Monoclinic Cs4CdZnSi2 from first principles

Cs4CdZnSi2 was built from Cs4CdZnPb2 (C2/m) by replacing Pb by Si.

We optimised the atoms and lattice with plane-wave r2SCAN in VASP, keeping the symmetry. We then ran the hybrid HSE06 (VASP) on the result. For comparison we relaxed it with PBEsol (VASP) and the machine-learned potential MACE-MPA-0.

Computing times, on virtual CPUs of a shared Intel Xeon server
Method | k-points | One run
r2SCAN (VASP) | 4×4×4 | 6.6 min on 2 CPUs
PBEsol (VASP) | 4×4×4 | 2.5 min on 1 CPU
revTPSS (VASP) | 4×4×4 | 5.6 min on 2 CPUs
TASK (VASP) | 4×4×4 | 5.4 min on 2 CPUs
revM06 (VASP) | 2×2×2 | 1.8 min on 4 CPUs
HSE06 (VASP) | 2×2×2 | 96 s on 4 CPUs
MACE-MPA-0 | n/a | under 1 s on 1 CPU
One run is the wall time to compute the 8-atom cell from scratch, at fixed geometry with those k-points, plus any analysis of its bands, orbitals and charges, which differs between methods.

Property | r2SCAN | HSE06 | PBEsol | MACE-MPA-0
Band gap (eV) | 0.59 | 0.85 | 0.31 | n/a
Formation energy (eV/atom) | −0.079 | n/a | −0.016 | 0.035
Volume per atom (Å³) | 39.71 | n/a | 37.53 | 39.45
Bulk modulus (GPa) | n/a | n/a | n/a | 14
Harmonic-mean electron mass (m_e) | 0.497 | n/a | 0.369 | n/a
Harmonic-mean hole mass (m_e) | 0.63 | n/a | 0.42 | n/a

In r2SCAN the gap is direct; the valence edge is mainly Si p. revM06 typically makes a semiconductor's gap 1.3 eV too wide. The hybrid revM06 in the program VASP disagrees on the band gap, giving 2.02 eV. TASK in the program VASP disagrees on the band gap, giving 1.09 eV.

At 0 K, MACE-MPA-0 finds a vibration that is very soft or unstable.

The crystal is monoclinic (C2/m). Its primitive cell in extended XYZ format, in Å:
8
Lattice="4.0554 -5.8246 0.007 4.0554 5.8246 0.007 -0.0609 0 6.7251" pbc="T T T"
Zn -0.03 0 3.363
Cd 0 0 0
Cs 5.197 -1.947 5.042
Cs 2.853 1.947 1.697
Cs 2.853 -1.947 1.697
Cs 5.197 1.947 5.042
Si 1.732 0 4.933
Si 6.318 0 1.807